Relaxed structures: PtO2

In PtO2, every Pt atom was replaced by Mn or Mo. Each began in the structure of PtO2, and the atoms and the lattice relaxed within its symmetry.

MnO2 (P42/mnm), held on the lattice of PtO2, spin-polarized, relaxed in PBEsol:
{"group": "P4_2/mnm", "cell": {"a": 4.515, "c": 3.198}, "sites": [["Mn", "2a", 0, 0, 0], ["O", "4f", 0.1907, 0.8093, 0.5]]}
